Relaxed structures: Sc3Pt2Ga3

Films of Sc3Pt2Ga3 with (10-10) faces were cut to different thicknesses. Each has the bulk's composition, and bare surfaces. Indices refer to the conventional cell of the ordered crystal (P-62m). The in-plane lattice was held at the bulk's, and all atoms relaxed.

Sc3Pt2Ga3 (P-62m), relaxed in PBEsol:
{"group": "P-62m", "cell": {"a": 7.032, "c": 3.33}, "sites": [["Ga", "3g", 0, 0.7677, 0.5], ["Pt", "2d", "1/3", "2/3", 0.5], ["Sc", "3f", 0, 0.4063, 0]]}

Sc3Pt2Ga3 (P-62m), relaxed in r2SCAN+SOC:
{"group": "P-62m", "cell": {"a": 7.07, "c": 3.359}, "sites": [["Ga", "3g", 0, 0.7671, 0.5], ["Pt", "2d", "1/3", "2/3", 0.5], ["Sc", "3f", 0, 0.4078, 0]]}

The (10-10) surface of Sc3Pt2Ga3 (P-62m), 6.1 Å film, relaxed in r2SCAN:
8
Lattice="7.0722 0 0 0 3.3636 0 0 0 17.9482" pbc="T T F"
Sc 5.03 0 6.789
Pt 0.065 1.682 6.993
Ga 2.66 1.682 7.436
Sc 0.593 0 8.974
Ga 5.115 1.682 8.974
Ga 2.66 1.682 10.512
Pt 0.065 1.682 10.955
Sc 5.03 0 11.159

The (10-10) surface of Sc3Pt2Ga3 (P-62m), 6.1 Å film, relaxed in PBEsol:
8
Lattice="7.0319 0 0 0 3.3299 0 0 0 17.9482" pbc="T T F"
Sc 5.005 0 6.789
Pt 0.062 1.665 6.999
Ga 2.646 1.665 7.466
Sc 0.581 0 8.974
Ga 5.089 1.665 8.974
Ga 2.646 1.665 10.482
Pt 0.062 1.665 10.949
Sc 5.005 0 11.159

The (10-10) surface of Sc3Pt2Ga3 (P-62m), 6.1 Å film, relaxed in r2SCAN+SOC:
8
Lattice="7.0699 0 0 0 3.3594 0 0 0 17.9482" pbc="T T F"
Sc 5.028 0 6.783
Pt 0.058 1.68 6.998
Ga 2.65 1.68 7.418
Sc 0.597 0 8.974
Ga 5.139 1.68 8.974
Ga 2.65 1.68 10.53
Pt 0.058 1.68 10.951
Sc 5.028 0 11.166

The (10-10) surface of Sc3Pt2Ga3 (P-62m), 12.2 Å film, relaxed in r2SCAN:
16
Lattice="7.0722 0 0 0 3.3636 0 0 0 24.0385" pbc="T T F"
Sc 5.161 0 6.788
Pt 0.189 1.682 6.871
Ga 2.777 1.682 7.509
Sc 0.573 0 8.91
Ga 5.061 1.682 9.068
Ga 2.627 1.682 10.402
Pt 7.012 1.682 10.953
Sc 4.889 0 11.458
Sc 1.353 0 12.581
Pt 3.476 1.682 13.086
Ga 6.163 1.682 13.637
Ga 1.524 1.682 14.97
Sc 4.109 0 15.128
Ga 6.313 1.682 16.529
Pt 3.726 1.682 17.167
Sc 1.625 0 17.251

The (10-10) surface of Sc3Pt2Ga3 (P-62m), 12.2 Å film, relaxed in PBEsol:
16
Lattice="7.0319 0 0 0 3.3299 0 0 0 24.0385" pbc="T T F"
Sc 5.118 0 6.801
Pt 0.173 1.665 6.92
Ga 2.749 1.665 7.531
Sc 0.581 0 8.941
Ga 5.066 1.665 9.059
Ga 2.608 1.665 10.424
Pt 6.977 1.665 10.973
Sc 4.856 0 11.432
Sc 1.34 0 12.607
Pt 3.461 1.665 13.066
Ga 6.124 1.665 13.615
Ga 1.55 1.665 14.979
Sc 4.097 0 15.097
Ga 6.265 1.665 16.507
Pt 3.689 1.665 17.118
Sc 1.602 0 17.238

The (10-10) surface of Sc3Pt2Ga3 (P-62m), 12.2 Å film, relaxed in r2SCAN+SOC:
16
Lattice="7.0699 0 0 0 3.3594 0 0 0 24.0385" pbc="T T F"
Sc 5.166 0 6.771
Pt 0.188 1.68 6.886
Ga 2.769 1.68 7.498
Sc 0.573 0 8.923
Ga 5.081 1.68 9.054
Ga 2.617 1.68 10.411
Pt 7.005 1.68 10.963
Sc 4.881 0 11.447
Sc 1.346 0 12.591
Pt 3.47 1.68 13.075
Ga 6.152 1.68 13.627
Ga 1.546 1.68 14.984
Sc 4.108 0 15.116
Ga 6.303 1.68 16.541
Pt 3.723 1.68 17.152
Sc 1.631 0 17.267

The (10-10) surface of Sc3Pt2Ga3 (P-62m), 18.3 Å film, relaxed in r2SCAN:
24
Lattice="7.0722 0 0 0 3.3636 0 0 0 30.1287" pbc="T T F"
Sc 5.189 0 6.763
Pt 0.219 1.682 6.83
Ga 2.799 1.682 7.497
Sc 0.586 0 8.873
Ga 5.074 1.682 9.065
Ga 2.655 1.682 10.378
Pt 7.046 1.682 10.935
Sc 4.948 0 11.475
Sc 1.365 0 12.589
Pt 3.482 1.682 13.04
Ga 6.21 1.682 13.646
Sc 4.147 0 15.064
Ga 1.572 1.682 15.064
Ga 6.21 1.682 16.483
Pt 3.482 1.682 17.088
Sc 1.365 0 17.54
Sc 4.948 0 18.653
Pt 7.046 1.682 19.194
Ga 2.655 1.682 19.751
Ga 5.074 1.682 21.064
Sc 0.586 0 21.255
Ga 2.799 1.682 22.632
Pt 0.219 1.682 23.299
Sc 5.189 0 23.366

The (10-10) surface of Sc3Pt2Ga3 (P-62m), 18.3 Å film, relaxed in PBEsol:
24
Lattice="7.0319 0 0 0 3.3299 0 0 0 30.1287" pbc="T T F"
Sc 5.146 0 6.793
Pt 0.202 1.665 6.899
Ga 2.772 1.665 7.537
Sc 0.593 0 8.924
Ga 5.078 1.665 9.068
Ga 2.636 1.665 10.411
Pt 7.005 1.665 10.972
Sc 4.904 0 11.461
Sc 1.361 0 12.615
Pt 3.47 1.665 13.048
Ga 6.17 1.665 13.639
Sc 4.136 0 15.064
Ga 1.576 1.665 15.064
Ga 6.17 1.665 16.49
Pt 3.47 1.665 17.08
Sc 1.361 0 17.514
Sc 4.904 0 18.668
Pt 7.005 1.665 19.157
Ga 2.636 1.665 19.717
Ga 5.078 1.665 21.06
Sc 0.593 0 21.205
Ga 2.772 1.665 22.591
Pt 0.202 1.665 23.23
Sc 5.146 0 23.335

The (10-10) surface of Sc3Pt2Ga3 (P-62m), 18.3 Å film, relaxed in r2SCAN+SOC:
24
Lattice="7.0699 0 0 0 3.3594 0 0 0 30.1287" pbc="T T F"
Sc 5.195 0 6.739
Pt 0.218 1.68 6.844
Ga 2.79 1.68 7.475
Sc 0.588 0 8.883
Ga 5.091 1.68 9.047
Ga 2.649 1.68 10.387
Pt 7.039 1.68 10.942
Sc 4.941 0 11.468
Sc 1.365 0 12.588
Pt 3.481 1.68 13.037
Ga 6.198 1.68 13.633
Sc 4.141 0 15.064
Ga 1.587 1.68 15.064
Ga 6.198 1.68 16.496
Pt 3.481 1.68 17.092
Sc 1.365 0 17.54
Sc 4.941 0 18.661
Pt 7.039 1.68 19.187
Ga 2.649 1.68 19.741
Ga 5.091 1.68 21.081
Sc 0.588 0 21.245
Ga 2.79 1.68 22.654
Pt 0.218 1.68 23.285
Sc 5.195 0 23.39
